Relaxed structures: Ca2PtAu

In Ca2PtAu, one Pt atom in 6 was replaced by Ni, Cu or Pd. All runs used one cell of 24 atoms, in which the atoms and the lattice relaxed.

Ca2PtAu (Amm2), relaxed in r2SCAN:
{"group": "Amm2", "cell": {"a": 4.476, "b": 3.964, "c": 10.772}, "sites": [["Au", "2b", 0.5, 0, 0.4375], ["Ca", "2a", 0, 0, 0.0002], ["Ca", "2b", 0.5, 0, 0.7189], ["Pt", "2a", 0, 0, 0.2798]]}

Ca2PtAu (Amm2), relaxed in PBEsol:
{"group": "Amm2", "cell": {"a": 4.466, "b": 3.895, "c": 10.682}, "sites": [["Au", "2b", 0.5, 0, 0.4366], ["Ca", "2a", 0, 0, 0.0006], ["Ca", "2b", 0.5, 0, 0.7183], ["Pt", "2a", 0, 0, 0.2808]]}

Ca2PtAu (Amm2), relaxed in HSE06:
{"group": "Amm2", "cell": {"a": 4.504, "b": 4.0, "c": 10.837}, "sites": [["Au", "2b", 0.5, 0, 0.4365], ["Ca", "2a", 0, 0, 0.0002], ["Ca", "2b", 0.5, 0, 0.719], ["Pt", "2a", 0, 0, 0.2807]]}

Ni substituting for Pt in Ca2PtAu (Amm2), 1 in 6, relaxed in r2SCAN:
{"group": "Imm2", "cell": {"a": 8.855, "b": 12.01, "c": 10.776}, "sites": [["Au", "4c", 0.2413, 0, 0.4301], ["Au", "8e", 0.2499, 0.3351, 0.4382], ["Ca", "2a", 0, 0, 0.0002], ["Ca", "2b", 0, 0.5, 0.5011], ["Ca", "4c", 0.2488, 0.5, 0.2162], ["Ca", "4d", 0, 0.1689, 0.5023], ["Ca", "4d", 0, 0.3339, 0.9982], ["Ca", "8e", 0.2493, 0.3311, 0.7193], ["Ni", "2a", 0, 0, 0.2986], ["Pt", "2b", 0, 0.5, 0.7805], ["Pt", "4d", 0, 0.1653, 0.7794], ["Pt", "4d", 0, 0.3326, 0.2779]]}

Ni substituting for Pt in Ca2PtAu (Amm2), 1 in 6, relaxed in PBEsol:
{"group": "Imm2", "cell": {"a": 8.845, "b": 11.791, "c": 10.681}, "sites": [["Au", "4c", 0.2419, 0, 0.43], ["Au", "8e", 0.25, 0.3351, 0.4374], ["Ca", "2a", 0, 0, 0.0007], ["Ca", "2b", 0, 0.5, 0.5013], ["Ca", "4c", 0.249, 0.5, 0.216], ["Ca", "4d", 0, 0.1687, 0.5023], ["Ca", "4d", 0, 0.3339, 0.9985], ["Ca", "8e", 0.2493, 0.3313, 0.7188], ["Ni", "2a", 0, 0, 0.298], ["Pt", "2b", 0, 0.5, 0.7813], ["Pt", "4d", 0, 0.1653, 0.7804], ["Pt", "4d", 0, 0.3327, 0.2791]]}

Ni substituting for Pt in Ca2PtAu (Amm2), 1 in 6, relaxed in HSE06:
{"group": "Imm2", "cell": {"a": 8.939, "b": 12.069, "c": 10.841}, "sites": [["Au", "4c", 0.2429, 0, 0.4303], ["Au", "8e", 0.2499, 0.3348, 0.4372], ["Ca", "2a", 0, 0, 0.9995], ["Ca", "2b", 0, 0.5, 0.5009], ["Ca", "4c", 0.2487, 0.5, 0.2168], ["Ca", "4d", 0, 0.168, 0.5016], ["Ca", "4d", 0, 0.3336, 0.9986], ["Ca", "8e", 0.2488, 0.3313, 0.7193], ["Ni", "2a", 0, 0, 0.2972], ["Pt", "2b", 0, 0.5, 0.7813], ["Pt", "4d", 0, 0.1654, 0.7803], ["Pt", "4d", 0, 0.3323, 0.2792]]}

Cu substituting for Pt in Ca2PtAu (Amm2), 1 in 6, relaxed in r2SCAN:
{"group": "Imm2", "cell": {"a": 8.935, "b": 11.989, "c": 10.771}, "sites": [["Au", "4c", 0.2427, 0, 0.4292], ["Au", "8e", 0.2491, 0.335, 0.4383], ["Ca", "2a", 0, 0, 0.9954], ["Ca", "2b", 0, 0.5, 0.5005], ["Ca", "4c", 0.2467, 0.5, 0.2167], ["Ca", "4d", 0, 0.1683, 0.5037], ["Ca", "4d", 0, 0.3317, 0.9992], ["Ca", "8e", 0.2432, 0.3289, 0.7193], ["Cu", "2a", 0, 0, 0.2944], ["Pt", "2b", 0, 0.5, 0.7825], ["Pt", "4d", 0, 0.1634, 0.7801], ["Pt", "4d", 0, 0.3301, 0.2788]]}

Cu substituting for Pt in Ca2PtAu (Amm2), 1 in 6, relaxed in PBEsol:
{"group": "Imm2", "cell": {"a": 8.905, "b": 11.787, "c": 10.685}, "sites": [["Au", "4c", 0.2431, 0, 0.4292], ["Au", "8e", 0.2491, 0.3349, 0.4375], ["Ca", "2a", 0, 0, 0.9961], ["Ca", "2b", 0, 0.5, 0.5005], ["Ca", "4c", 0.2465, 0.5, 0.2165], ["Ca", "4d", 0, 0.1681, 0.5041], ["Ca", "4d", 0, 0.3317, 0.9994], ["Ca", "8e", 0.2432, 0.3291, 0.7187], ["Cu", "2a", 0, 0, 0.294], ["Pt", "2b", 0, 0.5, 0.7831], ["Pt", "4d", 0, 0.163, 0.7811], ["Pt", "4d", 0, 0.3298, 0.2798]]}

Cu substituting for Pt in Ca2PtAu (Amm2), 1 in 6, relaxed in HSE06:
{"group": "Imm2", "cell": {"a": 9.032, "b": 12.043, "c": 10.848}, "sites": [["Au", "4c", 0.2443, 0, 0.5709], ["Au", "8e", 0.249, 0.3348, 0.5628], ["Ca", "2a", 0, 0, 0.0066], ["Ca", "2b", 0, 0.5, 0.5003], ["Ca", "4c", 0.246, 0.5, 0.7827], ["Ca", "4d", 0, 0.1678, 0.4961], ["Ca", "4d", 0, 0.3312, 0.0004], ["Ca", "8e", 0.2415, 0.3285, 0.2807], ["Cu", "2a", 0, 0, 0.7071], ["Pt", "2b", 0, 0.5, 0.2165], ["Pt", "4d", 0, 0.1634, 0.2188], ["Pt", "4d", 0, 0.3291, 0.7197]]}

Pd substituting for Pt in Ca2PtAu (Amm2), 1 in 6, relaxed in r2SCAN:
{"group": "Imm2", "cell": {"a": 8.942, "b": 11.914, "c": 10.793}, "sites": [["Au", "4c", 0.2499, 0.5, 0.9363], ["Au", "8e", 0.2496, 0.3337, 0.438], ["Ca", "2a", 0, 0, 0.9976], ["Ca", "2b", 0, 0.5, 0.4994], ["Ca", "4c", 0.2471, 0.5, 0.2185], ["Ca", "4d", 0, 0.166, 0.5012], ["Ca", "4d", 0, 0.3321, 0.0007], ["Ca", "8e", 0.2458, 0.3315, 0.7191], ["Pd", "2a", 0, 0, 0.2813], ["Pt", "2b", 0, 0.5, 0.7796], ["Pt", "4d", 0, 0.1648, 0.7799], ["Pt", "4d", 0, 0.3304, 0.2795]]}

Pd substituting for Pt in Ca2PtAu (Amm2), 1 in 6, relaxed in PBEsol:
{"group": "Imm2", "cell": {"a": 8.928, "b": 11.695, "c": 10.702}, "sites": [["Au", "4c", 0.2499, 0.5, 0.9356], ["Au", "8e", 0.2496, 0.3337, 0.4371], ["Ca", "2a", 0, 0, 0.9983], ["Ca", "2b", 0, 0.5, 0.4994], ["Ca", "4c", 0.2468, 0.5, 0.2181], ["Ca", "4d", 0, 0.1659, 0.5017], ["Ca", "4d", 0, 0.332, 0.0008], ["Ca", "8e", 0.2457, 0.3317, 0.7185], ["Pd", "2a", 0, 0, 0.2821], ["Pt", "2b", 0, 0.5, 0.7806], ["Pt", "4d", 0, 0.1644, 0.781], ["Pt", "4d", 0, 0.3299, 0.2806]]}

Pd substituting for Pt in Ca2PtAu (Amm2), 1 in 6, relaxed in HSE06:
{"group": "Imm2", "cell": {"a": 9.006, "b": 12.011, "c": 10.865}, "sites": [["Au", "4c", 0.2491, 0.5, 0.9357], ["Au", "8e", 0.2495, 0.3336, 0.437], ["Ca", "2a", 0, 0, 0.997], ["Ca", "2b", 0, 0.5, 0.4992], ["Ca", "4c", 0.2468, 0.5, 0.2187], ["Ca", "4d", 0, 0.1657, 0.5011], ["Ca", "4d", 0, 0.3317, 0.0009], ["Ca", "8e", 0.245, 0.3313, 0.7192], ["Pd", "2a", 0, 0, 0.2813], ["Pt", "2b", 0, 0.5, 0.7805], ["Pt", "4d", 0, 0.1646, 0.7808], ["Pt", "4d", 0, 0.3301, 0.2806]]}
